Crystal record: BaSrMgPd (R3m)

The starting structure is a calculated one from the Alexandria database (agm005190044).

How was it computed?
The geometry is from r2SCAN (our DFT code, 500 eV cutoff) under symmetry constraints. Single-point runs followed with the hybrid HSE06 (our DFT code). Values from PBEsol (our DFT code) and the machine-learned potential MACE-MPA-0 follow a separate relaxation.

Computing times, on virtual CPUs of a shared AMD EPYC server
Method | k-points | One run
r2SCAN (our DFT code) | 10×10×10 | 84 s on 1 CPU
r2SCAN (VASP) | 10×10×10 | not given
PBEsol (our DFT code) | 10×10×10 | 56 s on 1 CPU
TASK (VASP) | 10×10×10 | not given
r2SCAN+SOC (our DFT code) | 10×10×10 | 1.9 min on 2 CPUs
HSE06 (our DFT code) | 10×10×10 | 64 s on 16 CPUs
MACE-MPA-0 | n/a | under 1 s on 1 CPU
One run is the wall time to compute the 4-atom cell from scratch, at fixed geometry with those k-points, plus any analysis of its bands, orbitals and charges, which differs between methods.

The Fermi velocity is from interpolated bands, which at times puts it 10 to 20% too low. HSE06 tends to make a metal's bands too wide and its moments too large, so a GGA is often nearer to measurement. The density of states is a broadened average over interpolated bands, and can be 20% or more from the value at the Fermi level itself.

What does the calculation predict?
Property | r2SCAN | HSE06 | PBEsol | MACE-MPA-0
Formation energy (eV/atom) | −0.345 | n/a | −0.319 | −0.362
Volume per atom (Å³) | 38.69 | n/a | 36.69 | 38.45
Bulk modulus (GPa) | n/a | n/a | 19 | 18
Density of states at E_F (states/eV per atom) | 0.68 | 0.59 | 0.70 | n/a
Shear modulus (GPa) | n/a | n/a | 6 | 6
Debye temperature from elasticity (K) | n/a | n/a | 119 | 120
Highest phonon at Γ (cm⁻¹) | n/a | n/a | 260 | 237
Mean Fermi velocity (10⁵ m/s) | 3.4 | 4.1 | 3.2 | n/a

It has no band gap in r2SCAN. It has none in HSE06 either. With 13×13×13 k-points in place of 10×10×10, r2SCAN gives a mean Fermi velocity of 3.7 × 10⁵ m/s.

What is known of its stability?
At 0 K, PBEsol finds no imaginary vibration at the zone centre.

Where are the atoms?
The crystal is trigonal (R3m). Its primitive cell in extended XYZ format, in Å:
4
Lattice="-4.6198 0 0 2.3099 -4.0009 0 2.3099 1.3336 8.3737" pbc="T T T"
Mg 0 0 6.027
Sr 0 -2.667 3.92
Pd 2.31 -1.334 6.037
Ba 0 -2.667 8.339